Relaxed structures: SnSi11

Biaxial strain was applied to SnSi11 in the (001) plane. Positive strain is tensile. Indices refer to the conventional cell of the ordered crystal (Cm). On the cubic axes of the simpler crystal in which Si and Sn aren't told apart, (001) is of the type {511}. The atoms and the rest of the lattice relaxed, so that the only stress is the imposed one.

SnSi11 (Cm), relaxed in PBEsol (VASP):
{"group": "Cm", "cell": {"a": 20.304, "b": 3.905, "c": 6.769, "beta": 109.45}, "sites": [["Si", "2a", 0.0832, 0, 0.4179], ["Si", "2a", 0.092, 0.5, 0.9243], ["Si", "2a", 0.1266, 0, 0.1305], ["Si", "2a", 0.1272, 0.5, 0.6238], ["Si", "2a", 0.2487, 0, 0.2512], ["Si", "2a", 0.2514, 0.5, 0.7493], ["Si", "2a", 0.2897, 0.5, 0.4528], ["Si", "2a", 0.2897, 0, 0.9601], ["Si", "2a", 0.4111, 0.5, 0.5583], ["Si", "2a", 0.4133, 0, 0.0981], ["Si", "2a", 0.4581, 0.5, 0.2909], ["Sn", "2a", 0.4589, 0, 0.7929]]}

SnSi11 (Cm), -1.5% biaxial strain in the (001) plane, relaxed in PBEsol (VASP):
{"group": "Cm", "cell": {"a": 20.0, "b": 3.846, "c": 6.818, "beta": 108.74}, "sites": [["Si", "2a", 0.0835, 0, 0.4185], ["Si", "2a", 0.0922, 0.5, 0.9243], ["Si", "2a", 0.1263, 0, 0.1308], ["Si", "2a", 0.1272, 0.5, 0.6246], ["Si", "2a", 0.2487, 0, 0.2507], ["Si", "2a", 0.2517, 0.5, 0.7493], ["Si", "2a", 0.2893, 0.5, 0.4529], ["Si", "2a", 0.2895, 0, 0.9602], ["Si", "2a", 0.4112, 0.5, 0.5572], ["Si", "2a", 0.4134, 0, 0.0977], ["Si", "2a", 0.4583, 0.5, 0.2908], ["Sn", "2a", 0.4586, 0, 0.7929]]}

SnSi11 (Cm), +1.5% biaxial strain in the (001) plane, relaxed in PBEsol (VASP):
{"group": "Cm", "cell": {"a": 20.354, "b": 3.964, "c": 6.724, "beta": 108.14}, "sites": [["Si", "2a", 0.083, 0, 0.7485], ["Si", "2a", 0.0919, 0.5, 0.2595], ["Si", "2a", 0.1269, 0, 0.1236], ["Si", "2a", 0.1273, 0.5, 0.6315], ["Si", "2a", 0.2487, 0, 0.2458], ["Si", "2a", 0.2512, 0.5, 0.753], ["Si", "2a", 0.2898, 0, 0.6197], ["Si", "2a", 0.2899, 0.5, 0.1269], ["Si", "2a", 0.411, 0.5, 0.2629], ["Si", "2a", 0.4132, 0, 0.728], ["Si", "2a", 0.458, 0.5, 0.625], ["Sn", "2a", 0.4592, 0, 0.1255]]}

SnSi11 (Cm), +3% biaxial strain in the (001) plane, relaxed in PBEsol (VASP):
{"group": "Cm", "cell": {"a": 20.383, "b": 4.022, "c": 6.676, "beta": 106.69}, "sites": [["Si", "2a", 0.0828, 0, 0.7486], ["Si", "2a", 0.0918, 0.5, 0.2595], ["Si", "2a", 0.1272, 0, 0.1244], ["Si", "2a", 0.1273, 0.5, 0.6324], ["Si", "2a", 0.2487, 0, 0.2454], ["Si", "2a", 0.251, 0.5, 0.7524], ["Si", "2a", 0.2899, 0, 0.6199], ["Si", "2a", 0.29, 0.5, 0.1272], ["Si", "2a", 0.4108, 0.5, 0.2619], ["Si", "2a", 0.4131, 0, 0.7274], ["Si", "2a", 0.4578, 0.5, 0.6248], ["Sn", "2a", 0.4595, 0, 0.1261]]}

SnSi11 (Cm), +3% biaxial strain in the (001) plane, other dimensions held, relaxed in PBEsol (VASP):
{"group": "Cm", "cell": {"a": 20.681, "b": 4.022, "c": 6.792, "beta": 108.13}, "sites": [["Si", "2a", 0.083, 0, 0.7483], ["Si", "2a", 0.0916, 0.5, 0.2587], ["Si", "2a", 0.1272, 0, 0.1243], ["Si", "2a", 0.1273, 0.5, 0.6311], ["Si", "2a", 0.2488, 0, 0.246], ["Si", "2a", 0.251, 0.5, 0.7526], ["Si", "2a", 0.29, 0.5, 0.1273], ["Si", "2a", 0.2901, 0, 0.6203], ["Si", "2a", 0.4109, 0.5, 0.2621], ["Si", "2a", 0.4133, 0, 0.7284], ["Si", "2a", 0.4577, 0.5, 0.6245], ["Sn", "2a", 0.4591, 0, 0.1263]]}
